Relaxed structures: ZnAl2Se2Te2

The amount of Si in ZnAl2Se2Te2 was varied, by putting it in place of one Al atom (site 1 of 2) in cells of 35 and 14 atoms. In each cell the atoms and the lattice relaxed.

Si substituting for Al (site 1 of 2) in ZnAl2Se2Te2 (C2), 10% Si, spin-polarized, relaxed in PBEsol (VASP):
{"group": "C2", "cell": {"a": 18.258, "b": 11.163, "c": 12.887, "beta": 134.22}, "sites": [["Al", "2b", 0, 0.1606, 0.5], ["Al", "4c", 0.0991, 0.3923, 0.7993], ["Al", "4c", 0.0995, 0.6604, 0.3024], ["Al", "4c", 0.1974, 0.1594, 0.0971], ["Al", "4c", 0.2022, 0.8927, 0.6004], ["Se", "4c", 0.0473, 0.2688, 0.8948], ["Se", "4c", 0.0531, 0.7683, 0.8976], ["Se", "4c", 0.1513, 0.2669, 0.7058], ["Se", "4c", 0.1522, 0.7656, 0.6952], ["Se", "4c", 0.2474, 0.2668, 0.4951], ["Si", "2a", 0, 0.8834, 0], ["Te", "4c", 0.0461, 0.5343, 0.4111], ["Te", "4c", 0.055, 0.0349, 0.3927], ["Te", "4c", 0.14, 0.0331, 0.2023], ["Te", "4c", 0.1547, 0.5385, 0.1927], ["Te", "4c", 0.2438, 0.5363, 0.0071], ["Zn", "2a", 0, 0.3966, 0], ["Zn", "4c", 0.1021, 0.8938, 0.7949], ["Zn", "4c", 0.2016, 0.3926, 0.6033]]}

Si substituting for Al (site 1 of 2) in ZnAl2Se2Te2 (C2), 25% Si, relaxed in PBEsol (VASP):
14
Lattice="0.0067 -5.5501 -4.1359 0.0067 5.5501 -4.1359 8.2017 0 -0.0126" pbc="T T T"
Al 2.031 -2.666 -6.199
Te 0.207 1.512 -6.196
Te 3.95 1.506 -6.239
Se 6.19 -1.462 -4.179
Se 2.044 4.079 -4.173
Se 2.025 -1.462 -4.105
Al 0.007 -0.09 -4.136
Zn 4.108 -0.076 -4.142
Se 6.171 4.079 -4.111
Si 4.108 5.402 -4.142
Zn 0.007 5.473 -4.136
Al 6.184 -2.666 -2.085
Te 8.008 1.512 -2.088
Te 4.265 1.506 -2.045
